Relaxed structures: BaCaZnSe3

One point defect at a time was put into BaCaZnSe3: Ca vacancy; Se vacancy (6-fold site); Ba vacancy. The perfect cell has 36 atoms. Its lattice was held, and the atoms relaxed.

BaCaZnSe3 (Cmcm), relaxed in PBEsol:
{"group": "Cmcm", "cell": {"a": 4.19, "b": 13.91, "c": 10.876}, "sites": [["Ba", "4c", 0, 0.2516, 0.25], ["Ca", "4a", 0, 0, 0], ["Se", "4c", 0, 0.0688, 0.75], ["Se", "8f", 0, 0.3623, 0.5691], ["Zn", "4c", 0, 0.4645, 0.75]]}

BaCaZnSe3 (Cmcm), relaxed in r2SCAN+D3(BJ):
{"group": "Cmcm", "cell": {"a": 4.218, "b": 14.036, "c": 10.916}, "sites": [["Ba", "4c", 0, 0.2531, 0.25], ["Ca", "4a", 0, 0, 0], ["Se", "4c", 0, 0.0671, 0.75], ["Se", "8f", 0, 0.3631, 0.569], ["Zn", "4c", 0, 0.4635, 0.75]]}

A neutral Ca vacancy in BaCaZnSe3 (Cmcm), 36-atom cell, spin-polarized, relaxed in r2SCAN:
{"group": "C2/m", "cell": {"a": 14.152, "b": 12.729, "c": 11.037, "beta": 90.0}, "sites": [["Ba", "4i", 0.2487, 0.5, 0.7602], ["Ba", "8j", 0.2434, 0.1644, 0.7488], ["Ca", "2c", 0, 0, 0.5], ["Ca", "4g", 0, 0.3332, 0], ["Ca", "4h", 0, 0.332, 0.5], ["Se", "4i", 0.0608, 0, 0.7567], ["Se", "4i", 0.1355, 0.5, 0.4295], ["Se", "4i", 0.136, 0.5, 0.0711], ["Se", "8j", 0.0662, 0.3331, 0.7503], ["Se", "8j", 0.136, 0.1664, 0.425], ["Se", "8j", 0.141, 0.1734, 0.066], ["Zn", "4i", 0.0359, 0.5, 0.2507], ["Zn", "8j", 0.0378, 0.1638, 0.2415]]}

A neutral Ca vacancy in BaCaZnSe3 (Cmcm), 36-atom cell, spin-polarized, relaxed in PBEsol (doubtful):
{"group": "C2/m", "cell": {"a": 13.91, "b": 12.569, "c": 10.876, "beta": 90.0}, "sites": [["Ba", "4i", 0.2497, 0.5, 0.7611], ["Ba", "8j", 0.2433, 0.1643, 0.7495], ["Ca", "2c", 0, 0, 0.5], ["Ca", "4g", 0, 0.3326, 0], ["Ca", "4h", 0, 0.332, 0.5], ["Se", "4i", 0.0616, 0, 0.7589], ["Se", "4i", 0.1377, 0.5, 0.4311], ["Se", "4i", 0.1382, 0.5, 0.069], ["Se", "8j", 0.0674, 0.3332, 0.7504], ["Se", "8j", 0.1382, 0.1664, 0.4266], ["Se", "8j", 0.144, 0.1742, 0.0646], ["Zn", "4i", 0.0359, 0.5, 0.2505], ["Zn", "8j", 0.0382, 0.1643, 0.2409]]}

A neutral Ca vacancy in BaCaZnSe3 (Cmcm), 36-atom cell, spin-polarized, relaxed in r2SCAN+D3(BJ):
{"group": "C2/m", "cell": {"a": 14.036, "b": 12.655, "c": 10.916, "beta": 90.0}, "sites": [["Ba", "4i", 0.2476, 0.5, 0.7595], ["Ba", "8j", 0.242, 0.1641, 0.7482], ["Ca", "2c", 0, 0, 0.5], ["Ca", "4g", 0, 0.3334, 0], ["Ca", "4h", 0, 0.3319, 0.5], ["Se", "4i", 0.0592, 0, 0.7597], ["Se", "4i", 0.137, 0.5, 0.432], ["Se", "4i", 0.1375, 0.5, 0.0698], ["Se", "8j", 0.0657, 0.3331, 0.7503], ["Se", "8j", 0.1376, 0.1664, 0.4269], ["Se", "8j", 0.1429, 0.1731, 0.0632], ["Zn", "4i", 0.0369, 0.5, 0.2512], ["Zn", "8j", 0.0393, 0.1642, 0.2411]]}

A neutral Se vacancy (6-fold site) in BaCaZnSe3 (Cmcm), 36-atom cell, relaxed in r2SCAN:
{"group": "Amm2", "cell": {"a": 11.037, "b": 12.729, "c": 14.152}, "sites": [["Ba", "2a", 0, 0, 0.5993], ["Ba", "2b", 0.5, 0, 0.0784], ["Ba", "4d", 0, 0.1741, 0.078], ["Ba", "4e", 0.5, 0.1657, 0.5823], ["Ca", "4c", 0.2558, 0, 0.3344], ["Ca", "8f", 0.2461, 0.1688, 0.8335], ["Se", "2b", 0.5, 0, 0.4011], ["Se", "4c", 0.1774, 0, 0.9697], ["Se", "4c", 0.3209, 0, 0.6996], ["Se", "4d", 0, 0.1697, 0.7669], ["Se", "4e", 0.5, 0.1687, 0.9002], ["Se", "8f", 0.1777, 0.1615, 0.4673], ["Se", "8f", 0.3199, 0.1648, 0.1971], ["Zn", "2a", 0, 0, 0.8645], ["Zn", "2b", 0.5, 0, 0.7989], ["Zn", "4d", 0, 0.1085, 0.3729], ["Zn", "4e", 0.5, 0.1667, 0.2969]]}

A neutral Se vacancy (6-fold site) in BaCaZnSe3 (Cmcm), 36-atom cell, relaxed in PBEsol:
{"group": "Amm2", "cell": {"a": 10.876, "b": 12.569, "c": 13.91}, "sites": [["Ba", "2a", 0, 0, 0.5941], ["Ba", "2b", 0.5, 0, 0.0796], ["Ba", "4d", 0, 0.1719, 0.0805], ["Ba", "4e", 0.5, 0.1658, 0.5823], ["Ca", "4c", 0.252, 0, 0.334], ["Ca", "8f", 0.2475, 0.1686, 0.8341], ["Se", "2b", 0.5, 0, 0.4018], ["Se", "4c", 0.1794, 0, 0.972], ["Se", "4c", 0.3189, 0, 0.6974], ["Se", "4d", 0, 0.1725, 0.7672], ["Se", "4e", 0.5, 0.1683, 0.9018], ["Se", "8f", 0.1796, 0.1627, 0.4703], ["Se", "8f", 0.3181, 0.1651, 0.1951], ["Zn", "2a", 0, 0, 0.866], ["Zn", "2b", 0.5, 0, 0.7989], ["Zn", "4d", 0, 0.1267, 0.3665], ["Zn", "4e", 0.5, 0.1661, 0.297]]}

A neutral Se vacancy (6-fold site) in BaCaZnSe3 (Cmcm), 36-atom cell, relaxed in r2SCAN+D3(BJ):
{"group": "Amm2", "cell": {"a": 10.916, "b": 12.655, "c": 14.036}, "sites": [["Ba", "2a", 0, 0, 0.5993], ["Ba", "2b", 0.5, 0, 0.0774], ["Ba", "4d", 0, 0.1731, 0.0808], ["Ba", "4e", 0.5, 0.1654, 0.5809], ["Ca", "4c", 0.2542, 0, 0.3335], ["Ca", "8f", 0.2465, 0.1688, 0.834], ["Se", "2b", 0.5, 0, 0.4001], ["Se", "4c", 0.1794, 0, 0.9714], ["Se", "4c", 0.3189, 0, 0.6984], ["Se", "4d", 0, 0.1707, 0.7681], ["Se", "4e", 0.5, 0.1687, 0.8999], ["Se", "8f", 0.1794, 0.1616, 0.4688], ["Se", "8f", 0.3179, 0.165, 0.1954], ["Zn", "2a", 0, 0, 0.8662], ["Zn", "2b", 0.5, 0, 0.798], ["Zn", "4d", 0, 0.1119, 0.372], ["Zn", "4e", 0.5, 0.1665, 0.2957]]}

A neutral Ba vacancy in BaCaZnSe3 (Cmcm), 36-atom cell, relaxed in r2SCAN:
{"group": "Amm2", "cell": {"a": 11.037, "b": 12.729, "c": 14.152}, "sites": [["Ba", "2b", 0.5, 0, 0.0804], ["Ba", "4d", 0, 0.1781, 0.0865], ["Ba", "4e", 0.5, 0.1661, 0.5797], ["Ca", "4c", 0.2477, 0, 0.3345], ["Ca", "8f", 0.2485, 0.1655, 0.8321], ["Se", "2a", 0, 0, 0.2656], ["Se", "2b", 0.5, 0, 0.399], ["Se", "4c", 0.1784, 0, 0.9706], ["Se", "4c", 0.3231, 0, 0.6984], ["Se", "4d", 0, 0.1672, 0.7703], ["Se", "4e", 0.5, 0.1668, 0.9008], ["Se", "8f", 0.1849, 0.1683, 0.4663], ["Se", "8f", 0.3216, 0.1669, 0.197], ["Zn", "2a", 0, 0, 0.8675], ["Zn", "2b", 0.5, 0, 0.7976], ["Zn", "4d", 0, 0.1647, 0.3733], ["Zn", "4e", 0.5, 0.1673, 0.2975]]}

A neutral Ba vacancy in BaCaZnSe3 (Cmcm), 36-atom cell, relaxed in PBEsol:
{"group": "Amm2", "cell": {"a": 10.876, "b": 12.569, "c": 13.91}, "sites": [["Ba", "2b", 0.5, 0, 0.0806], ["Ba", "4d", 0, 0.177, 0.0862], ["Ba", "4e", 0.5, 0.1662, 0.5799], ["Ca", "4c", 0.2476, 0, 0.335], ["Ca", "8f", 0.2485, 0.1655, 0.8324], ["Se", "2a", 0, 0, 0.2646], ["Se", "2b", 0.5, 0, 0.4003], ["Se", "4c", 0.1801, 0, 0.9733], ["Se", "4c", 0.3206, 0, 0.6959], ["Se", "4d", 0, 0.1664, 0.768], ["Se", "4e", 0.5, 0.1667, 0.9018], ["Se", "8f", 0.1865, 0.1686, 0.4687], ["Se", "8f", 0.3196, 0.1667, 0.1949], ["Zn", "2a", 0, 0, 0.8679], ["Zn", "2b", 0.5, 0, 0.7967], ["Zn", "4d", 0, 0.1659, 0.3729], ["Zn", "4e", 0.5, 0.1673, 0.2975]]}

A neutral Ba vacancy in BaCaZnSe3 (Cmcm), 36-atom cell, relaxed in r2SCAN+D3(BJ):
{"group": "Amm2", "cell": {"a": 10.916, "b": 12.655, "c": 14.036}, "sites": [["Ba", "2b", 0.5, 0, 0.0793], ["Ba", "4d", 0, 0.1775, 0.0876], ["Ba", "4e", 0.5, 0.1661, 0.5787], ["Ca", "4c", 0.2477, 0, 0.3347], ["Ca", "8f", 0.2485, 0.1656, 0.8324], ["Se", "2a", 0, 0, 0.2658], ["Se", "2b", 0.5, 0, 0.3987], ["Se", "4c", 0.1803, 0, 0.9721], ["Se", "4c", 0.3207, 0, 0.6968], ["Se", "4d", 0, 0.1665, 0.7697], ["Se", "4e", 0.5, 0.1667, 0.9003], ["Se", "8f", 0.1863, 0.1679, 0.4682], ["Se", "8f", 0.3196, 0.1668, 0.1957], ["Zn", "2a", 0, 0, 0.8682], ["Zn", "2b", 0.5, 0, 0.796], ["Zn", "4d", 0, 0.165, 0.3741], ["Zn", "4e", 0.5, 0.1673, 0.2966]]}
